Computed properties of HfMo2Cr (P2/m)

The starting structure is that of NbW (Cmmm), with Nb replaced by equal parts of Hf and Cr and W replaced by Mo in one ordered arrangement.

Method
VASP relaxed the cell in PBEsol, with PBE PAW potentials (Cr_pv, Mo_sv, Hf_pv), a 500 eV cutoff, Gaussian smearing of 0.1 eV. A copy was also relaxed with the machine-learned potential SevenNet-0.

Computing times, on virtual CPUs of a shared server
Method | k-points | One run
PBEsol (VASP) | 14×9×8 | not given
r2SCAN (Quantum ESPRESSO) | 14×9×8 | 5.3 min on 12 CPUs
SevenNet-0 | n/a | under 1 s on 1 CPU
One run is the wall time to compute the 4-atom cell from scratch, at fixed geometry with those k-points, plus any analysis of its bands, orbitals and charges, which differs between methods.

The density of states is a broadened average over interpolated bands, and can be 20% or more from the value at the Fermi level itself. The properties listed below are for a state with no moment on Cr. The Fermi velocity is from interpolated bands, which at times puts it 10 to 20% too low. The k-mesh alone can make changes of about 3% in the density of states, so its trend here is hardly resolved.

Structure
The crystal is monoclinic (P2/m). Its primitive cell in extended XYZ format, in Å:
4
Lattice="0 2.8286 -0.0001 4.32 0 0 0 -0.9354 -5.0495" pbc="T T T"
Cr 0 0 0
Mo 2.16 1.935 -1.21
Mo 2.16 -0.041 -3.839
Hf 0 0.947 -2.525

Stability
At 0 K, local-orbital PBEsol in the program SIESTA finds no imaginary vibration at the zone centre. In PBEsol it is unstable against its elements.

Properties
Property | Method and value
Formation energy (eV/atom) | PBEsol gives 0.123, SevenNet-0 gives 0.023
Volume per atom (Å³) | PBEsol gives 15.43, SevenNet-0 gives 16.44
Bulk modulus (GPa) | SevenNet-0 gives 172
Density of states at E_F (states/eV per atom) | PBEsol gives 0.85
Shear modulus (GPa) | SevenNet-0 gives 25
Debye temperature from elasticity (K) | SevenNet-0 gives 203
Highest phonon at Γ (cm⁻¹) | SevenNet-0 gives 223
Mean Fermi velocity (10⁵ m/s) | PBEsol gives 4.4

It has no band gap in PBEsol, and the states at the Fermi level are mainly Cr d and Mo d. Local-orbital PBEsol in the program SIESTA disagrees on the shear modulus, giving 75 GPa.